Ti2CO (R-3m)

The starting structure is that of TiN (Fm-3m), with N replaced by equal parts of C and O in one ordered arrangement.

Method
We optimised the atoms and lattice with plane-wave PBEsol in GPAW, keeping the symmetry. For comparison we relaxed it with the machine-learned potential MACE-MPA-0.

Computing times, on virtual CPUs of a shared server
Method | k-points | One run
PBEsol (GPAW) | 13×13×13 | 7.9 min on 2 CPUs
MACE-MPA-0 | n/a | under 1 s on 1 CPU
One run is the wall time to compute the 4-atom cell from scratch, at fixed geometry with those k-points, plus any analysis of its bands, orbitals and charges, which differs between methods.

The density of states is a broadened average over interpolated bands, and can be 20% or more from the value at the Fermi level itself. The formation energy's elemental references include diamond-cubic C. The Fermi velocity is from interpolated bands, which at times puts it 10 to 20% too low.

Structure
data_Ti2CO
_symmetry_space_group_name_H-M 'R-3m'
_symmetry_Int_Tables_number 166
_cell_length_a 3.008
_cell_length_b 3.008
_cell_length_c 15.025
_cell_angle_alpha 90
_cell_angle_beta 90
_cell_angle_gamma 120
loop_
_atom_site_label
_atom_site_fract_x
_atom_site_fract_y
_atom_site_fract_z
C1 0 0 0.5
O1 0 0 0
Ti1 0 0 0.2431

Stability
At 0 K, PBEsol finds no imaginary vibration at the zone centre.

Properties
Property | PBEsol | MACE-MPA-0
Formation energy (eV/atom) | −1.868 | −1.879
Volume per atom (Å³) | 9.81 | 10.11
Bulk modulus (GPa) | 243 | 213
Density of states at E_F (states/eV per atom) | 0.41 | n/a
Shear modulus (GPa) | 147 | 118
Debye temperature from elasticity (K) | 817 | 737
Highest phonon at Γ (cm⁻¹) | 699 | 556
Mean Fermi velocity (10⁵ m/s) | 4.9 | n/a

It has no band gap in PBEsol, and the states at the Fermi level are mainly Ti d.

Experiment
A sample of this composition has been made, with a cell that fits Fm-3m (Miller et al., 2016).